Crystal record: NaW3O9 (P6/mmm)

This crystal was modelled from KW3O9 (P6mm) by replacing K by Na.

How was it computed?
Structure relaxed by PBE in the program Quantum ESPRESSO. Relaxed separately: the machine-learned potential PET-OMat-S.

Computing times, on virtual CPUs of a shared server
Method | k-points | One run
PBE (Quantum ESPRESSO) | 5×5×9 | 2.4 min on 8 CPUs
PET-OMat-S | n/a | under 1 s on 1 CPU
One run is the wall time to compute the 13-atom cell from scratch, at fixed geometry with those k-points, plus any analysis of its bands, orbitals and charges, which differs between methods.

An atom moved by 1.7 Å as the cell relaxed, so its bonds may not be those that it was built with. A machine-learned potential finds that this structure, once disturbed, distorts and gains at least 7 meV per atom. The density of states is a broadened average over interpolated bands, and can be 20% or more from the value at the Fermi level itself.

Where are the atoms?
The crystal is hexagonal (P6/mmm). Its primitive cell in extended XYZ format, in Å:
13
Lattice="0 3.7263 -6.4541 0 3.7263 6.4541 3.8444 0 0" pbc="T T T"
O 2.04 2.349 1.356
O 2.04 5.104 -1.356
O 2.04 3.726 -3.742
O 2.04 3.726 3.742
O 2.04 5.104 1.356
O 2.04 2.349 -1.356
O 0.118 1.863 3.227
O 0.118 3.726 0
O 0.118 1.863 -3.227
Na 2.04 0 0
W 2.04 1.863 3.227
W 2.04 3.726 0
W 2.04 1.863 -3.227

What is known of its stability?
At 0 K, PET-OMat-S finds it unstable, with imaginary vibration at the zone centre (down to 377i cm⁻¹).

What does the calculation predict?
Property | Method and value
Formation energy (eV/atom) | PBE gives −2.130
Volume per atom (Å³) | PBE gives 14.22, PET-OMat-S gives 14.54
Density of states within 0.4 eV of E_F (states/eV per atom) | PBE gives 0.14

It has no band gap in PBE, and the states at the Fermi level are mainly W d.